Relaxed structures: SnSe

In SnSe, one Sn atom in 12 was replaced by Al, Cu or Bi. All runs used one cell of 24 atoms, in which the atoms and the lattice relaxed.

SnSe (I4/m), relaxed in r2SCAN:
{"group": "I4/m", "cell": {"a": 11.813, "c": 3.92}, "sites": [["Se", "8h", 0.1353, 0.3382, 0], ["Sn", "8h", 0.1104, 0.7847, 0]]}

Al substituting for Sn in SnSe (I4/m), 1 in 12, relaxed in r2SCAN:
24
Lattice="-5.6161 5.4556 5.8082 -6.2398 -6.0533 5.8082 5.6161 -5.4556 5.8082" pbc="T T T"
Sn 0.712 -2.31 3.872
Sn -2.756 -1.396 3.872
Se 1.772 -3.918 5.773
Se -4.519 -1.979 5.843
Sn -4.395 3.341 5.802
Sn -3.607 -4.675 5.9
Se -1.53 -4.072 7.615
Se 1.097 -7.435 7.709
Se -7.92 -2.059 7.812
Sn 1.221 -2.114 7.751
Sn -2.758 -1.52 7.845
Se -3.844 1.538 7.78
Se -2.91 -7.005 9.68
Al -2.631 -4.581 9.68
Sn -7.468 -4.011 9.68
Se 1.638 -3.976 9.68
Se -4.386 -2.862 9.68
Se -7.492 1.333 9.68
Sn -1.834 -9.036 11.429
Se -7.92 -2.059 11.549
Sn -2.757 -1.52 11.516
Se -1.53 -4.072 11.746
Sn -3.607 -4.675 13.46
Sn -7.45 -3.58 13.74

Al substituting for Sn in SnSe (I4/m), 1 in 12, relaxed in PBEsol:
24
Lattice="-5.2113 5.2376 5.7309 -6.1358 -6.1673 5.7309 5.2113 -5.2376 5.7309" pbc="T T T"
Sn 0.491 -2.444 3.821
Sn -2.673 -1.414 3.821
Se 1.739 -3.908 5.731
Se -4.447 -1.961 5.796
Sn -4.217 3.203 5.817
Sn -3.67 -4.671 5.863
Se -1.493 -4.2 7.469
Se 0.764 -7.199 7.576
Sn 0.994 -2.034 7.555
Se -3.472 1.33 7.641
Se -7.668 -2.246 7.746
Sn -2.615 -1.609 7.791
Se -3.115 -7.006 9.551
Al -2.603 -4.636 9.551
Sn -7.208 -4.254 9.551
Se 1.375 -3.829 9.551
Se -4.363 -2.954 9.551
Se -7.135 1.052 9.551
Sn -1.829 -8.87 11.254
Sn -2.615 -1.609 11.312
Se -7.668 -2.246 11.357
Se -1.493 -4.2 11.634
Sn -3.67 -4.671 13.24
Sn -7.041 -3.632 13.58

Cu substituting for Sn in SnSe (I4/m), 1 in 12, relaxed in r2SCAN:
24
Lattice="-6.3203 5.8328 5.9219 -5.8241 -5.3164 5.9219 6.3203 -5.8328 5.9219" pbc="T T T"
Sn 1.334 -2.163 3.963
Sn -2.659 -1.131 3.963
Se 1.918 -4.012 5.857
Se -4.387 -1.757 5.947
Sn -4.816 3.429 5.878
Sn -3.256 -4.347 6.11
Se -1.335 -3.429 7.753
Se -7.796 -1.186 7.934
Sn 1.504 -2.404 7.969
Se -4.402 1.821 7.991
Sn -2.789 -1.114 8.058
Se -1.816 -6.57 9.885
Se 1.975 -4.257 9.885
Cu -2.157 -4.075 9.885
Sn -7.344 -3.002 9.885
Se -4.233 -2.53 9.885
Se -8.048 2.042 9.885
Sn -1.182 -8.577 11.688
Sn -2.789 -1.114 11.711
Se -7.796 -1.186 11.835
Se -1.335 -3.429 12.017
Sn -3.256 -4.347 13.659
Se -4.387 -1.757 13.822
Sn -7.502 -2.744 14.003

Cu substituting for Sn in SnSe (I4/m), 1 in 12, relaxed in PBEsol:
24
Lattice="-6.471 5.7649 5.8264 -5.6482 -4.9135 5.8264 6.471 -5.7649 5.8264" pbc="T T T"
Sn 1.327 -1.972 3.899
Sn -2.61 -1.123 3.899
Sn -4.781 3.422 5.679
Se 1.877 -3.879 5.764
Se -4.38 -1.78 5.831
Sn -2.982 -4.224 6.173
Se -1.138 -2.906 7.627
Se -7.568 -0.91 7.796
Sn 1.69 -2.342 7.945
Sn -2.927 -0.821 7.927
Se -4.594 1.885 7.86
Se -1.654 -6.06 9.725
Se 2.099 -4.342 9.725
Cu -1.969 -3.611 9.725
Sn -7.201 -2.772 9.725
Se -4.212 -2.417 9.725
Se -8.07 2.027 9.725
Sn -1.019 -8.183 11.406
Sn -2.927 -0.821 11.523
Se -7.568 -0.91 11.654
Se -1.138 -2.906 11.823
Sn -2.982 -4.224 13.277
Se -4.38 -1.78 13.62
Sn -7.49 -2.419 13.871

Bi substituting for Sn in SnSe (I4/m), 1 in 12, relaxed in r2SCAN:
24
Lattice="-5.7795 5.7971 5.8555 -5.9138 -5.9316 5.8555 5.7795 -5.7971 5.8555" pbc="T T T"
Sn 1.162 -2.525 3.904
Sn -2.517 -1.341 3.904
Sn -4.504 3.349 5.843
Sn -3.453 -4.607 5.858
Se 1.852 -4.254 5.864
Se -4.315 -1.925 5.861
Se 1.464 -7.722 7.802
Se -1.583 -4.008 7.775
Sn 1.275 -2.448 7.82
Se -7.745 -1.706 7.816
Sn -2.499 -1.27 7.769
Se -3.928 1.543 7.799
Se -2.046 -7.444 9.759
Bi -3.366 -4.612 9.759
Se 1.872 -4.255 9.759
Sn -7.147 -3.502 9.759
Se -4.269 -1.928 9.759
Se -7.419 1.759 9.759
Sn -1.37 -9.245 11.686
Se -1.583 -4.008 11.743
Se -7.745 -1.706 11.703
Sn -2.499 -1.27 11.75
Sn -3.453 -4.607 13.661
Sn -7.149 -3.448 13.688

Bi substituting for Sn in SnSe (I4/m), 1 in 12, relaxed in PBEsol:
24
Lattice="-5.603 5.6277 5.8074 -5.6871 -5.7123 5.8074 5.603 -5.6277 5.8074" pbc="T T T"
Sn 1.113 -2.392 3.872
Sn -2.376 -1.249 3.872
Sn -3.37 -4.491 5.799
Se 1.721 -4.155 5.823
Se -4.197 -1.811 5.81
Sn -4.402 3.316 5.785
Se 1.406 -7.438 7.741
Se -1.485 -3.914 7.715
Se -7.409 -1.576 7.748
Sn -2.339 -1.176 7.691
Se -3.882 1.472 7.728
Sn 1.201 -2.311 7.766
Se -1.862 -7.173 9.679
Bi -3.301 -4.469 9.679
Se 1.773 -4.156 9.679
Sn -6.848 -3.389 9.679
Se -4.127 -1.775 9.679
Se -7.133 1.676 9.679
Sn -1.261 -9.003 11.598
Se -1.485 -3.914 11.643
Se -7.409 -1.576 11.61
Sn -2.339 -1.176 11.667
Sn -3.37 -4.491 13.558
Sn -6.864 -3.376 13.567
